Relaxed structures: Sc4InN5

Biaxial strain was applied to Sc4InN5 in the (010) plane. Positive strain is tensile. The atoms and the rest of the lattice relaxed, so that the only stress is the imposed one.

Sc4InN5 (Immm), -1.6% biaxial strain in the (010) plane, relaxed in PBE (GPAW):
{"group": "Immm", "cell": {"a": 3.171, "b": 4.597, "c": 15.786}, "sites": [["In", "2c", 0, 0, 0.5], ["N", "2b", 0, 0.5, 0.5], ["N", "4j", 0, 0.5, 0.1054], ["N", "4j", 0, 0.5, 0.301], ["Sc", "4i", 0, 0, 0.1007], ["Sc", "4i", 0, 0, 0.2995]]}

Sc4InN5 (Immm), -0.8% biaxial strain in the (010) plane, relaxed in PBE (GPAW):
{"group": "Immm", "cell": {"a": 3.196, "b": 4.571, "c": 15.914}, "sites": [["In", "2c", 0, 0, 0.5], ["N", "2b", 0, 0.5, 0.5], ["N", "4j", 0, 0.5, 0.1057], ["N", "4j", 0, 0.5, 0.3011], ["Sc", "4i", 0, 0, 0.1009], ["Sc", "4i", 0, 0, 0.2995]]}

Sc4InN5 (Immm), +0.8% biaxial strain in the (010) plane, relaxed in PBE (GPAW):
{"group": "Immm", "cell": {"a": 3.248, "b": 4.522, "c": 16.171}, "sites": [["In", "2c", 0, 0, 0.5], ["N", "2b", 0, 0.5, 0.5], ["N", "4j", 0, 0.5, 0.1062], ["N", "4j", 0, 0.5, 0.3012], ["Sc", "4i", 0, 0, 0.1013], ["Sc", "4i", 0, 0, 0.2996]]}

Sc4InN5 (Immm), +1.6% biaxial strain in the (010) plane, relaxed in PBE (GPAW):
{"group": "Immm", "cell": {"a": 3.274, "b": 4.499, "c": 16.299}, "sites": [["In", "2c", 0, 0, 0.5], ["N", "2b", 0, 0.5, 0.5], ["N", "4j", 0, 0.5, 0.1065], ["N", "4j", 0, 0.5, 0.3013], ["Sc", "4i", 0, 0, 0.1015], ["Sc", "4i", 0, 0, 0.2996]]}

Sc4InN5 (Immm), +1.6% biaxial strain in the (010) plane, other dimensions held, relaxed in PBE (GPAW):
{"group": "Immm", "cell": {"a": 3.274, "b": 4.546, "c": 16.299}, "sites": [["In", "2c", 0, 0, 0.5], ["N", "2b", 0, 0.5, 0.5], ["N", "4j", 0, 0.5, 0.1063], ["N", "4j", 0, 0.5, 0.3012], ["Sc", "4i", 0, 0, 0.1014], ["Sc", "4i", 0, 0, 0.2997]]}
